Relaxed structures: Sr3SeTe2

In Sr3SeTe2, one Se atom in 5 was replaced by P or S. All runs used one cell of 30 atoms, in which the atoms and the lattice relaxed.

Sr3SeTe2 (C2/m), relaxed in r2SCAN (VASP):
{"group": "C2/m", "cell": {"a": 8.051, "b": 13.955, "c": 4.63, "beta": 125.08}, "sites": [["Se", "2d", 0, 0.5, 0.5], ["Sr", "2a", 0, 0, 0], ["Sr", "4g", 0, 0.3438, 0], ["Te", "4h", 0, 0.169, 0.5]]}

Sr3SeTe2 (C2/m), relaxed in PBEsol (GPAW):
{"group": "C2/m", "cell": {"a": 7.934, "b": 13.761, "c": 4.562, "beta": 125.07}, "sites": [["Se", "2d", 0, 0.5, 0.5], ["Sr", "2a", 0, 0, 0], ["Sr", "4g", 0, 0.3439, 0], ["Te", "4h", 0, 0.1694, 0.5]]}

P substituting for Se in Sr3SeTe2 (C2/m), 1 in 5, spin-polarized, relaxed in r2SCAN (VASP):
{"group": "C2/m", "cell": {"a": 15.45, "b": 13.861, "c": 11.41, "beta": 119.47}, "sites": [["P", "2a", 0, 0, 0], ["Se", "4i", 0.0995, 0.5, 0.3991], ["Se", "4i", 0.2023, 0, 0.7989], ["Sr", "2c", 0, 0, 0.5], ["Sr", "4h", 0, 0.3442, 0.5], ["Sr", "4i", 0.0986, 0.5, 0.8994], ["Sr", "4i", 0.1982, 0, 0.2975], ["Sr", "8j", 0.1021, 0.1539, 0.8982], ["Sr", "8j", 0.1995, 0.3431, 0.3007], ["Te", "4g", 0, 0.3273, 0], ["Te", "8j", 0.0996, 0.169, 0.4002], ["Te", "8j", 0.1998, 0.3311, 0.8001]]}

P substituting for Se in Sr3SeTe2 (C2/m), 1 in 5, spin-polarized, relaxed in PBEsol (GPAW) (doubtful):
{"group": "C2/m", "cell": {"a": 15.12, "b": 13.74, "c": 11.19, "beta": 119.15}, "sites": [["P", "2a", 0, 0, 0], ["Se", "4i", 0.1004, 0.5, 0.4008], ["Se", "4i", 0.2008, 0, 0.7993], ["Sr", "2c", 0, 0, 0.5], ["Sr", "4h", 0, 0.3445, 0.5], ["Sr", "4i", 0.1004, 0.5, 0.9001], ["Sr", "4i", 0.1957, 0, 0.2929], ["Sr", "8j", 0.0985, 0.153, 0.9012], ["Sr", "8j", 0.1999, 0.3442, 0.3003], ["Te", "4g", 0, 0.3306, 0], ["Te", "8j", 0.1001, 0.1699, 0.4005], ["Te", "8j", 0.1992, 0.3291, 0.8005]]}

S substituting for Se in Sr3SeTe2 (C2/m), 1 in 5, relaxed in r2SCAN (VASP):
{"group": "C2/m", "cell": {"a": 15.333, "b": 13.929, "c": 11.335, "beta": 119.12}, "sites": [["S", "2a", 0, 0, 0], ["Se", "4i", 0.1007, 0.5, 0.4009], ["Se", "4i", 0.1994, 0, 0.8006], ["Sr", "2c", 0, 0, 0.5], ["Sr", "4h", 0, 0.3439, 0.5], ["Sr", "4i", 0.0997, 0.5, 0.8993], ["Sr", "4i", 0.1975, 0, 0.295], ["Sr", "8j", 0.0983, 0.1536, 0.9023], ["Sr", "8j", 0.2005, 0.3441, 0.3003], ["Te", "4g", 0, 0.3309, 0], ["Te", "8j", 0.0998, 0.1687, 0.3991], ["Te", "8j", 0.1997, 0.3303, 0.8006]]}

S substituting for Se in Sr3SeTe2 (C2/m), 1 in 5, relaxed in PBEsol (GPAW):
{"group": "C2/m", "cell": {"a": 15.109, "b": 13.736, "c": 11.168, "beta": 119.11}, "sites": [["S", "2a", 0, 0, 0], ["Se", "4i", 0.1008, 0.5, 0.4012], ["Se", "4i", 0.1994, 0, 0.8007], ["Sr", "2c", 0, 0, 0.5], ["Sr", "4h", 0, 0.3439, 0.5], ["Sr", "4i", 0.0997, 0.5, 0.8992], ["Sr", "4i", 0.1975, 0, 0.2947], ["Sr", "8j", 0.0982, 0.1534, 0.9024], ["Sr", "8j", 0.2005, 0.3442, 0.3003], ["Te", "4g", 0, 0.3305, 0], ["Te", "8j", 0.0999, 0.1692, 0.399], ["Te", "8j", 0.1996, 0.3296, 0.8007]]}
